Crystal record: Cs2Na3LiAsP (Pm)

Cs2Na3LiAsP was modelled from Cs2Na3LiAs2 (Pm) by replacing 50% of the As by P in an ordered pattern.

How was it computed?
The geometry is from HSE06 (our DFT code, 420 eV cutoff) under symmetry constraints. Values from r2SCAN (our DFT code) and the machine-learned potential PET-OMat-S follow a separate relaxation.

Computing times, on virtual CPUs of a shared AMD EPYC server
Method | k-points | One run
HSE06 (our DFT code) | 4×5×4 | 1.7 min on 2 CPUs
r2SCAN (our DFT code) | 4×5×4 | 74 s on 1 CPU
CAM-B3LYP (our DFT code) | 2×3×2 | 63 s on 1 CPU
PET-OMat-S | n/a | under 1 s on 1 CPU
One run is the wall time to compute the 8-atom cell from scratch, at fixed geometry with those k-points, plus any analysis of its bands, orbitals and charges, which differs between methods. Semilocal runs correct the energies, forces and stresses of CAM-B3LYP (our DFT code) for a coarse k-mesh, and a single run's time leaves them out.

The formation energy's elemental references include orthorhombic P.

Where are the atoms?
data_Cs2Na3LiAsP
_symmetry_space_group_name_H-M 'Pm'
_symmetry_Int_Tables_number 6
_cell_length_a 7.083
_cell_length_b 4.915
_cell_length_c 7.214
_cell_angle_alpha 90
_cell_angle_beta 90.65
_cell_angle_gamma 90
loop_
_atom_site_label
_atom_site_fract_x
_atom_site_fract_y
_atom_site_fract_z
Li1 0.7042 0.5 0.3304
Na1 0.7953 0 0.512
Na2 0.2224 0 0.5177
Na3 0.3053 0.5 0.3042
P1 0.5186 0 0.2354
As1 0.9976 0.5 0.5825
Cs1 0.9954 0 0.007
Cs2 0.5117 0.5 0.8441

What does the calculation predict?
Band gap (eV): HSE06 gives 0.93, r2SCAN gives 0.77
Formation energy (eV/atom): HSE06 gives −0.409, r2SCAN gives −0.491, PET-OMat-S gives −0.363
Volume per atom (Å³): HSE06 gives 31.39, r2SCAN gives 31.33, PET-OMat-S gives 32.15
Harmonic-mean electron mass (m_e): r2SCAN gives 0.179

CAM-B3LYP typically makes a semiconductor's gap 2.5 eV too wide. The hybrid CAM-B3LYP in our DFT code disagrees on the band gap, giving 3.35 eV. All-electron WC in the program FLEUR disagrees on the band gap, giving 0.31 eV.

What is known of its stability?
At 0 K, HSE06 finds no imaginary vibration at the zone centre, though the hybrid CAM-B3LYP in our DFT code finds it unstable against strain.